Relaxed structures: Hf5Si3

In Hf5Si3, one Hf atom in 30 (15-fold site) was replaced by Sr or La. All runs used one cell of 48 atoms, in which the atoms and the lattice relaxed.

Sr substituting for Hf (15-fold site) in Hf5Si3 (P-31m), 1 in 30, relaxed in r2SCAN:
48
Lattice="7.8646 0 5.5243 -3.9315 6.863 5.5232 -3.9315 -6.863 5.5232" pbc="T T T"
Sr 1.775 0 1.387
Hf -1.948 0 4.118
Si -1.534 -2.679 4.16
Hf 0.999 -1.758 4.236
Hf 5.922 0 4.163
Hf 0.999 1.758 4.236
Si -1.534 2.679 4.16
Si 3.078 0 4.257
Si -2.375 -4.046 6.886
Si 1.537 -2.68 6.93
Hf -0.975 -1.692 6.903
Si -3.074 0 6.906
Hf 1.998 0 6.937
Si 4.798 0 6.9
Hf -0.975 1.692 6.903
Si 1.537 2.68 6.93
Si -2.375 4.046 6.886
Hf 0.008 -4.57 8.304
Hf -3.934 -2.28 8.282
Hf 3.949 -2.286 8.28
Hf -3.934 2.28 8.282
Hf 3.949 2.286 8.28
Hf 0.008 4.57 8.304
Si -4.805 0 9.562
Si 3.088 0 9.643
Si 2.397 -4.177 9.659
Si -1.533 -2.665 9.663
Hf 1.002 -1.731 9.664
Hf -1.987 0 9.675
Hf 1.002 1.731 9.664
Si -1.533 2.665 9.663
Si 2.397 4.177 9.659
Hf -3.913 -2.29 11.043
Hf 3.923 -2.257 11.035
Hf -3.913 2.29 11.043
Hf 3.923 2.257 11.035
Hf 0.009 -4.563 11.056
Hf 0.009 4.563 11.056
Hf 2.886 -5.05 12.424
Si 1.532 -2.657 12.407
Hf -0.984 -1.734 12.433
Si -3.019 0 12.441
Hf 1.982 0 12.384
Hf -0.984 1.734 12.433
Si 1.532 2.657 12.407
Hf 2.886 5.05 12.424
Hf 0.987 -1.759 15.105
Hf 0.987 1.759 15.105

Sr substituting for Hf (15-fold site) in Hf5Si3 (P-31m), 1 in 30, relaxed in PBEsol:
48
Lattice="7.8191 0 5.4808 -3.9088 6.8219 5.4798 -3.9088 -6.8219 5.4798" pbc="T T T"
Sr 1.765 0 1.376
Si -1.528 -2.668 4.128
Hf -1.932 0 4.087
Si -1.528 2.668 4.128
Hf 0.989 -1.741 4.198
Si 3.071 0 4.217
Hf 0.989 1.741 4.198
Si -2.358 -4.021 6.833
Hf -0.966 -1.675 6.848
Si 4.765 0 6.845
Hf -0.966 1.675 6.848
Si -2.358 4.021 6.833
Si 1.531 -2.67 6.875
Si -3.064 0 6.852
Hf 1.978 0 6.882
Si 1.531 2.67 6.875
Hf 0.006 -4.544 8.238
Hf -3.913 -2.268 8.217
Hf 3.926 -2.273 8.215
Hf -3.913 2.268 8.217
Hf 3.926 2.273 8.215
Hf 0.006 4.544 8.238
Si -4.766 0 9.495
Si 2.38 -4.147 9.583
Si -1.527 -2.656 9.585
Hf 0.994 -1.716 9.588
Hf -1.968 0 9.601
Si 3.076 0 9.567
Hf 0.994 1.716 9.588
Si -1.527 2.656 9.585
Si 2.38 4.147 9.583
Hf 3.9 -2.245 10.948
Hf 3.9 2.245 10.948
Hf 0.008 -4.535 10.968
Hf -3.892 -2.276 10.957
Hf -3.892 2.276 10.957
Hf 0.008 4.535 10.968
Hf 2.876 -5.027 12.328
Si 1.525 -2.646 12.311
Hf -0.977 -1.717 12.335
Si -3.013 0 12.344
Hf 1.964 0 12.288
Hf -0.977 1.717 12.335
Si 1.525 2.646 12.311
Hf 2.876 5.027 12.328
Hf 0.978 -1.74 14.991
Hf 0.978 1.74 14.991
Hf -1.925 0 15.087

La substituting for Hf (15-fold site) in Hf5Si3 (P-31m), 1 in 30, relaxed in r2SCAN:
48
Lattice="7.8616 0 5.5158 -3.9297 6.8771 5.5143 -3.9297 -6.8771 5.5143" pbc="T T T"
La 1.791 0 1.387
Hf -1.931 0 4.11
Si -1.533 -2.685 4.161
Hf 1.004 -1.773 4.215
Si 3.081 0 4.245
Hf 1.004 1.773 4.215
Si -1.533 2.685 4.161
Hf 0.011 -4.58 5.516
Hf 0.011 4.58 5.516
Si -2.38 -4.04 6.875
Si 1.538 -2.684 6.92
Hf -0.972 -1.689 6.891
Si -3.072 0 6.896
Hf 2.003 0 6.918
Si 4.811 0 6.889
Hf -0.972 1.689 6.891
Si 1.538 2.684 6.92
Si -2.38 4.04 6.875
Hf -0.002 -4.577 8.286
Hf -3.939 -2.277 8.271
Hf 3.951 -2.289 8.267
Hf -3.939 2.277 8.271
Hf 3.951 2.289 8.267
Hf -0.002 4.577 8.286
Si 2.395 -4.179 9.642
Si -1.531 -2.667 9.641
Hf 1.003 -1.734 9.647
Si -4.807 0 9.555
Si 3.088 0 9.624
Hf 1.003 1.734 9.647
Si -1.531 2.667 9.641
Si 2.395 4.179 9.642
Hf -1.993 0 9.667
Hf 0.01 -4.571 11.037
Hf 3.918 -2.249 11.018
Hf 3.918 2.249 11.018
Hf 0.01 4.571 11.037
Hf 2.893 -5.051 12.407
Si 1.527 -2.661 12.388
Hf -0.989 -1.745 12.412
Si -3.019 0 12.424
Hf 1.972 0 12.374
Hf -0.989 1.745 12.412
Si 1.527 2.661 12.388
Hf 2.893 5.051 12.407
Hf 0.99 -1.774 15.094
Hf 0.99 1.774 15.094
Hf -1.937 0 15.181

La substituting for Hf (15-fold site) in Hf5Si3 (P-31m), 1 in 30, relaxed in PBEsol:
48
Lattice="7.8158 0 5.4729 -3.9069 6.8356 5.4714 -3.9069 -6.8356 5.4714" pbc="T T T"
La 1.777 0 1.376
Si -1.526 -2.674 4.13
Hf -1.915 0 4.08
Si -1.526 2.674 4.13
Hf 0.994 -1.755 4.177
Si 3.072 0 4.206
Hf 0.994 1.755 4.177
Si -2.361 -4.012 6.822
Hf -0.963 -1.67 6.837
Si -3.062 0 6.843
Si 4.777 0 6.834
Hf -0.963 1.67 6.837
Si -2.361 4.012 6.822
Si 1.531 -2.673 6.865
Hf 1.983 0 6.862
Si 1.531 2.673 6.865
Hf -0.004 -4.552 8.221
Hf -3.917 -2.265 8.207
Hf 3.928 -2.275 8.202
Hf -3.917 2.265 8.207
Hf 3.928 2.275 8.202
Hf -0.004 4.552 8.221
Si -4.77 0 9.487
Si 3.077 0 9.55
Si 2.378 -4.149 9.567
Si -1.525 -2.658 9.564
Hf 0.994 -1.718 9.572
Hf -1.973 0 9.594
Hf 0.994 1.718 9.572
Si -1.525 2.658 9.564
Si 2.378 4.149 9.567
Hf -3.897 -2.28 10.944
Hf 3.896 -2.238 10.932
Hf 3.896 2.238 10.932
Hf -3.897 2.28 10.944
Hf 0.01 -4.543 10.95
Hf 0.01 4.543 10.95
Hf 2.883 -5.029 12.312
Si 1.521 -2.65 12.292
Hf -0.982 -1.728 12.314
Si -3.014 0 12.329
Hf 1.954 0 12.279
Hf -0.982 1.728 12.314
Si 1.521 2.65 12.292
Hf 2.883 5.029 12.312
Hf 0.98 -1.755 14.981
Hf 0.98 1.755 14.981
Hf -1.92 0 15.06
